Relaxed structures: CrN

In CrN, every Cr atom was replaced by V, Hf or Ta. Each began in the structure of CrN, and the atoms and the lattice relaxed within its symmetry.

VN (I4/mmm), spin-polarized, unstable to distortion according to a learned potential, relaxed in PBE:
{"group": "I4/mmm", "cell": {"a": 2.909, "c": 4.127}, "sites": [["N", "2a", 0, 0, 0], ["V", "2b", 0, 0, 0.5]]}

VN (I4/mmm), held on the lattice of CrN, spin-polarized, relaxed in PBE:
{"group": "I4/mmm", "cell": {"a": 2.931, "c": 4.117}, "sites": [["N", "2a", 0, 0, 0], ["V", "2b", 0, 0, 0.5]]}
